Relaxed structures: FeAl2

Films of FeAl2 with (100) faces were cut to different thicknesses. Each has the bulk's composition, and bare surfaces. The in-plane lattice was held at the bulk's, and all atoms relaxed.

FeAl2 (I4/mmm), relaxed in PBEsol (GPAW):
{"group": "I4/mmm", "cell": {"a": 2.984, "c": 8.465}, "sites": [["Al", "4e", 0, 0, 0.3467], ["Fe", "2a", 0, 0, 0]]}

FeAl2 (I4/mmm), relaxed in PBE (VASP):
{"group": "I4/mmm", "cell": {"a": 3.0, "c": 8.52}, "sites": [["Al", "4e", 0, 0, 0.3468], ["Fe", "2a", 0, 0, 0]]}

FeAl2 (I4/mmm), relaxed in LDA (CP2K):
{"group": "I4/mmm", "cell": {"a": 2.938, "c": 8.332}, "sites": [["Al", "4e", 0, 0, 0.3467], ["Fe", "2a", 0, 0, 0]]}

The (100) surface of FeAl2 (I4/mmm), 4.5 Å film, relaxed in PBEsol (GPAW) (doubtful):
9
Lattice="8.4651 0 0 0 2.9844 0 0 0 15.9715" pbc="T T F"
Al 1.428 1.492 6.493
Al 7.037 1.492 6.493
Fe 4.233 1.492 6.592
Fe 0 0 7.986
Al 2.961 0 7.986
Al 5.504 0 7.986
Fe 4.233 1.492 9.379
Al 1.428 1.492 9.478
Al 7.037 1.492 9.478

The (100) surface of FeAl2 (I4/mmm), 4.5 Å film, relaxed in PBE (VASP) (doubtful):
9
Lattice="8.5192 0 0 0 3.0002 0 0 0 15.9715" pbc="T T F"
Al 1.437 1.5 6.491
Al 7.082 1.5 6.491
Fe 4.26 1.5 6.58
Fe 0 0 7.986
Al 2.986 0 7.986
Al 5.533 0 7.986
Fe 4.26 1.5 9.391
Al 1.437 1.5 9.481
Al 7.082 1.5 9.481

The (100) surface of FeAl2 (I4/mmm), 4.5 Å film, relaxed in LDA (CP2K) (doubtful):
9
Lattice="8.3312 0 0 0 2.9381 0 0 0 15.9715" pbc="T T F"
Al 1.413 1.469 6.516
Al 6.918 1.469 6.516
Fe 4.166 1.469 6.622
Fe 0 0 7.986
Al 2.914 0 7.986
Al 5.417 0 7.986
Fe 4.166 1.469 9.35
Al 1.413 1.469 9.455
Al 6.918 1.469 9.455

The (100) surface of FeAl2 (I4/mmm), 5.9 Å film, relaxed in PBEsol (GPAW) (doubtful):
12
Lattice="8.4651 0 0 0 2.9844 0 0 0 17.4573" pbc="T T F"
Al 1.505 1.492 6.479
Al 6.96 1.492 6.479
Fe 4.233 1.492 6.658
Fe 0 0 7.786
Al 2.983 0 8.057
Al 5.482 0 8.057
Al 1.249 1.492 9.4
Al 7.216 1.492 9.4
Fe 4.233 1.492 9.671
Fe 0 0 10.799
Al 2.727 0 10.978
Al 5.738 0 10.978

The (100) surface of FeAl2 (I4/mmm), 5.9 Å film, relaxed in PBE (VASP) (doubtful):
12
Lattice="8.5192 0 0 0 3.0002 0 0 0 17.4573" pbc="T T F"
Al 1.512 1.5 6.472
Al 7.007 1.5 6.472
Fe 4.26 1.5 6.647
Fe 0 0 7.782
Al 3.004 0 8.051
Al 5.516 0 8.051
Al 1.256 1.5 9.407
Al 7.263 1.5 9.407
Fe 4.26 1.5 9.675
Fe 0 0 10.81
Al 2.748 0 10.986
Al 5.771 0 10.986

The (100) surface of FeAl2 (I4/mmm), 5.9 Å film, relaxed in LDA (CP2K) (doubtful):
12
Lattice="8.3312 0 0 0 2.9381 0 0 0 17.4573" pbc="T T F"
Al 1.49 1.469 6.513
Al 6.842 1.469 6.513
Fe 4.166 1.469 6.702
Fe 0 0 7.801
Al 2.936 0 8.073
Al 5.395 0 8.073
Al 1.229 1.469 9.385
Al 7.102 1.469 9.385
Fe 4.166 1.469 9.656
Fe 0 0 10.755
Al 2.676 0 10.944
Al 5.655 0 10.944

The (100) surface of FeAl2 (I4/mmm), 7.4 Å film, relaxed in PBEsol (GPAW) (doubtful):
15
Lattice="8.4651 0 0 0 2.9844 0 0 0 18.9431" pbc="T T F"
Al 1.465 1.492 6.462
Al 7 1.492 6.462
Fe 4.233 1.492 6.618
Fe 0 0 7.856
Al 2.948 0 7.993
Al 5.517 0 7.993
Al 1.26 1.492 9.472
Fe 4.233 1.492 9.472
Al 7.205 1.492 9.472
Al 2.948 0 10.95
Al 5.517 0 10.95
Fe 0 0 11.087
Fe 4.233 1.492 12.325
Al 1.465 1.492 12.481
Al 7 1.492 12.481

The (100) surface of FeAl2 (I4/mmm), 7.4 Å film, relaxed in PBE (VASP) (doubtful):
15
Lattice="8.5192 0 0 0 3.0002 0 0 0 18.9431" pbc="T T F"
Al 1.471 1.5 6.455
Al 7.048 1.5 6.455
Fe 4.26 1.5 6.591
Fe 0 0 7.854
Al 2.972 0 7.979
Al 5.547 0 7.979
Al 1.272 1.5 9.472
Fe 4.26 1.5 9.472
Al 7.247 1.5 9.472
Al 2.972 0 10.964
Al 5.547 0 10.964
Fe 0 0 11.089
Fe 4.26 1.5 12.352
Al 1.471 1.5 12.488
Al 7.048 1.5 12.488

The (100) surface of FeAl2 (I4/mmm), 7.4 Å film, relaxed in LDA (CP2K) (doubtful):
15
Lattice="8.3312 0 0 0 2.9381 0 0 0 18.9431" pbc="T T F"
Al 1.451 1.469 6.505
Al 6.881 1.469 6.505
Fe 4.166 1.469 6.672
Fe 0 0 7.878
Al 2.901 0 8.02
Al 5.43 0 8.02
Al 1.237 1.469 9.472
Fe 4.166 1.469 9.472
Al 7.094 1.469 9.472
Al 2.901 0 10.923
Al 5.43 0 10.923
Fe 0 0 11.065
Fe 4.166 1.469 12.271
Al 1.451 1.469 12.438
Al 6.881 1.469 12.438

The (100) surface of FeAl2 (I4/mmm), 8.9 Å film, relaxed in PBEsol (GPAW) (doubtful):
18
Lattice="8.4651 0 0 0 2.9844 0 0 0 20.4288" pbc="T T F"
Al 1.468 1.492 6.475
Al 6.997 1.492 6.475
Fe 4.233 1.492 6.611
Fe 0 0 7.86
Al 2.968 0 7.997
Al 5.497 0 7.997
Al 1.288 1.492 9.438
Al 7.177 1.492 9.438
Fe 4.233 1.492 9.528
Fe 0 0 10.901
Al 2.945 0 10.991
Al 5.52 0 10.991
Al 1.264 1.492 12.432
Al 7.201 1.492 12.432
Fe 4.233 1.492 12.569
Fe 0 0 13.817
Al 2.764 0 13.954
Al 5.701 0 13.954

The (100) surface of FeAl2 (I4/mmm), 8.9 Å film, relaxed in PBE (VASP) (doubtful):
18
Lattice="8.5192 0 0 0 3.0002 0 0 0 20.4288" pbc="T T F"
Al 1.475 1.5 6.46
Al 7.044 1.5 6.46
Fe 4.26 1.5 6.591
Fe 0 0 7.849
Al 2.99 0 7.983
Al 5.529 0 7.983
Al 1.296 1.5 9.434
Al 7.223 1.5 9.434
Fe 4.26 1.5 9.525
Fe 0 0 10.904
Al 2.964 0 10.995
Al 5.555 0 10.995
Al 1.27 1.5 12.446
Al 7.249 1.5 12.446
Fe 4.26 1.5 12.579
Fe 0 0 13.838
Al 2.784 0 13.969
Al 5.735 0 13.969

The (100) surface of FeAl2 (I4/mmm), 8.9 Å film, relaxed in LDA (CP2K) (doubtful):
18
Lattice="8.3312 0 0 0 2.9381 0 0 0 20.4288" pbc="T T F"
Al 1.453 1.469 6.533
Al 6.878 1.469 6.533
Fe 4.166 1.469 6.678
Fe 0 0 7.898
Al 2.921 0 8.036
Al 5.41 0 8.036
Al 1.267 1.469 9.449
Al 7.064 1.469 9.449
Fe 4.166 1.469 9.542
Fe 0 0 10.887
Al 2.898 0 10.98
Al 5.433 0 10.98
Al 1.244 1.469 12.393
Al 7.087 1.469 12.393
Fe 4.166 1.469 12.531
Fe 0 0 13.751
Al 2.713 0 13.896
Al 5.618 0 13.896
